Crystal record: CaHfAu2 (P4/mmm)

CaHfAu2 was derived from CaHfNi2 (P4/mmm) by replacing Ni by Au.

Structure relaxed by r2SCAN in our DFT code. Relaxed separately: the hybrid HSE06 (our DFT code).

Computing times, on virtual CPUs of a shared AMD EPYC server
Method | k-points | One run
r2SCAN (our DFT code) | 11×11×5 | 29 s on 1 CPU
r2SCAN+rVV10 (our DFT code) | 11×11×5 | 20 s on 1 CPU
HSE06 (our DFT code) | 9×9×4 | 37 s on 4 CPUs
One run is the wall time to compute the 4-atom cell from scratch, at fixed geometry with those k-points, plus any analysis of its bands, orbitals and charges, which differs between methods.

The plasma energy is the unscreened one, from the bands' slopes on the Fermi surface, which was sampled on a fine grid of its own, and not on the k-mesh. It is not the plasmon's energy, which is shifted by transitions between bands. Among metals that have been measured, Drude fits to optical data mostly come within 10% of such values for simple and noble metals. They are up to about 40% lower for transition metals and their compounds, and lower still for strongly correlated ones. The mean over directions is a root mean square, and can be far from the value in any one direction: here the values in the basal plane and along c differ by a factor of up to 1.9. Spin-orbit coupling can matter with Au and Hf: in tests on metals with 5d elements, it lowered the plasma energy by 5% typically and 17% at most. The product ρλ of resistivity and mean free path follows from the Fermi surface alone, which was sampled on a fine grid of its own, and not on the k-mesh. It assumes one mean free path λ for all electrons, and gives neither ρ nor λ by itself. The smaller it is, the less resistivity a thin film's or wire's surfaces add. As a guide to real films it is rough: among metals that have been measured, fits to resistivity against thickness match it for some, and are larger for most, at times tenfold. The mean over directions is a harmonic one, and can be far from the value in any one direction: here the values in the basal plane and along c differ by a factor of up to 2.4. Spin-orbit coupling can matter with Au and Hf: in tests on W and Pt, it raised ρλ by 10 to 25%. HSE06 tends to make a metal's bands too wide and its moments too large, so a GGA is often nearer to measurement.

The crystal is tetragonal (P4/mmm). Its primitive cell in extended XYZ format, in Å:
4
Lattice="3.4576 0 0 0 3.4576 0 0 0 7.2253" pbc="T T T"
Ca 0 0 0
Au 1.729 1.729 2.112
Au 1.729 1.729 5.114
Hf 0 0 3.613

Property | r2SCAN | HSE06
Formation energy (eV/atom) | −0.631 | −0.572
Volume per atom (Å³) | 21.59 | 21.92
Drude plasma energy (mean over directions), in eV | 4.77 | n/a
Resistivity times mean free path, ρλ (mean over directions), in 10⁻¹⁶ Ω m² | 13.3 | n/a

It has no band gap in r2SCAN. It has none in HSE06 either.

At 0 K, PBEsol in our DFT code finds an imaginary vibration in a supercell of 128 atoms, which may only come from too few k-points, though PBEsol in the program VASP finds no imaginary vibration at the zone centre.